Relaxed structures: ZnO

In ZnO, one O atom in 18 was replaced by N, S or Cl. All runs used one cell of 36 atoms, in which the atoms and the lattice relaxed.

S substituting for O in ZnO (P63mc), 1 in 18, relaxed in PBE (Quantum ESPRESSO):
{"group": "R3m", "cell": {"a": 9.922, "c": 16.046}, "sites": [["O", "3a", 0, 0, 0.2618], ["O", "3a", 0, 0, 0.9289], ["O", "9b", 0.2197, 0.4394, 0.4344], ["O", "9b", 0.2205, 0.4411, 0.0913], ["O", "9b", 0.222, 0.4439, 0.761], ["O", "18c", 0.0054, 0.3352, 0.929], ["S", "3a", 0, 0, 0.5986], ["Zn", "3a", 0, 0, 0.0548], ["Zn", "3a", 0, 0, 0.3891], ["Zn", "3a", 0, 0, 0.7405], ["Zn", "9b", 0.2106, 0.4212, 0.2151], ["Zn", "9b", 0.2205, 0.4411, 0.5594], ["Zn", "9b", 0.2206, 0.1103, 0.2206], ["Zn", "18c", 0.0031, 0.3357, 0.3875]]}
